Crystal record: Pt2Mg3Ag3 (R-3m)

This crystal was derived from PtZn3 (I4/mmm) by replacing Zn by Ag, then relaxing it anew from a structure of space group Pm-3m, then making a 1 + 1 superlattice of Ag and Mg (111) planes.

Method
We optimised the atoms and lattice with plane-wave r2SCAN in VASP, keeping the symmetry. For comparison we relaxed it with PBEsol (VASP) and the machine-learned potential PET-OMat-S.

Computing times, on virtual CPUs of a shared AMD EPYC server
Method | k-points | One run
r2SCAN (VASP) | 7×7×7 | not given
PBEsol (VASP) | 7×7×7 | not given
rSCAN (VASP) | 7×7×7 | not given
TM (VASP) | 7×7×7 | not given
HSE06 (our DFT code) | 7×7×7 | 80 s on 8 CPUs
PET-OMat-S | n/a | under 1 s on 1 CPU
One run is the wall time to compute the 8-atom cell from scratch, at fixed geometry with those k-points, plus any analysis of its bands, orbitals and charges, which differs between methods.

Optical values are for the mean permittivity over polarisations, from direct transitions, broadened by 0.1 eV or more, and lack excitons, local fields and phonons. They have a k-mesh of their own (10×10×10), which can leave them a few per cent off. Free electrons have Gaussian fillings of 0.2 eV here, and an assumed damping of 0.1 eV. In tests on known metals, the reflectance of orange or red light was typically 5 points off, but up to 30 in coloured ones such as copper and gold. In tests on known crystals, the index and extinction at 193 nm were typically 0.1 off, and at times 0.6. The density of states is a broadened average over interpolated bands, and can be 20% or more from the value at the Fermi level itself.

Structure
data_Pt2Mg3Ag3
_symmetry_space_group_name_H-M 'R-3m'
_symmetry_Int_Tables_number 166
_cell_length_a 5.816
_cell_length_b 5.816
_cell_length_c 13.689
_cell_angle_alpha 90
_cell_angle_beta 90
_cell_angle_gamma 120
loop_
_atom_site_label
_atom_site_fract_x
_atom_site_fract_y
_atom_site_fract_z
Mg1 0 0.5 0
Ag1 0 0.5 0.5
Pt1 0 0 0
Pt2 0 0 0.5

Stability
At 0 K, PBEsol finds no imaginary vibration at the zone centre.

Properties
Property | Method and value
Formation energy (eV/atom) | r2SCAN gives −0.358, PBEsol gives −0.343, PET-OMat-S gives −0.364
Volume per atom (Å³) | r2SCAN gives 16.71, PBEsol gives 16.38, PET-OMat-S gives 17.15
Reflectance at 589 nm (%) | r2SCAN gives 61.4, PBEsol gives 60.4
Refractive index at 589 nm | r2SCAN gives 1.98, PBEsol gives 2.16
Extinction coefficient at 193 nm | r2SCAN gives 1.48, PBEsol gives 1.48
Bulk modulus (GPa) | PBEsol gives 116, PET-OMat-S gives 95
Density of states within 0.4 eV of E_F (states/eV per atom) | r2SCAN gives 0.34, PBEsol gives 0.36
Shear modulus (GPa) | PBEsol gives 41, PET-OMat-S gives 38

It has no band gap in r2SCAN. It has none in HSE06 either. The force field EAM disagrees on the shear modulus, giving 20 GPa.